Computed properties of AuIrTe2 (R-3m)

AuIrTe2 was modelled from AuIrS2 (R-3m) by replacing S by Te.

HSE06: hybrid DFT (VASP), gave the structure
r2SCAN: meta-GGA DFT (VASP), relaxed for itself
PET-OMat-S: machine-learned potential, relaxed for itself

Computing times, on virtual CPUs of a shared Intel Xeon server
Method | k-points | One run
HSE06 (VASP) | 5×5×5 | not given
r2SCAN (VASP) | 8×8×8 | not given
SCAN (GPAW) | 8×8×8 | 13 min on 2 CPUs
TPSSh (VASP) | 4×4×4 | not given
PET-OMat-S | n/a | under 1 s on 1 CPU
One run is the wall time to compute the 4-atom cell from scratch, at fixed geometry with those k-points, plus any analysis of its bands, orbitals and charges, which differs between methods. Semilocal runs correct the energies, forces and stresses of HSE06 (VASP) for a coarse k-mesh, and a single run's time leaves them out.

Spin-orbit coupling is left out of the properties listed below, though the crystal holds Ir and Te.

{"space_group": "R-3m (No. 166, hexagonal axes)", "abc_angstrom": [4.018, 4.018, 23.23], "angles": [90, 90, 120], "sites": [["Te", "6c", 0, 0, 0.1114], ["Ir", "3b", 0, 0, 0.5], ["Au", "3a", 0, 0, 0]]}

At 0 K, PBEsol in the program Quantum ESPRESSO finds no imaginary vibration at the zone centre.

Property | Method and value
Band gap (eV) | HSE06 gives 0.80, r2SCAN gives 0.36
Formation energy (eV/atom) | HSE06 gives −0.343, r2SCAN gives −0.208, PET-OMat-S gives −0.179
Volume per atom (Å³) | HSE06 gives 27.07, r2SCAN gives 27.19, PET-OMat-S gives 27.86
Bulk modulus (GPa) | PET-OMat-S gives 79
Harmonic-mean electron mass (m_e) | r2SCAN gives 0.277
Harmonic-mean hole mass (m_e) | r2SCAN gives 0.78

In HSE06 the gap is indirect. In VASP, PBEsol gives a formation energy of −0.080 eV/atom (while in Quantum ESPRESSO it gives −0.003 eV/atom). Local-orbital LDA in the program SIESTA disagrees on the formation energy, giving 0.209 eV/atom. PBEsol in the program Quantum ESPRESSO disagrees on the formation energy, giving −0.003 eV/atom.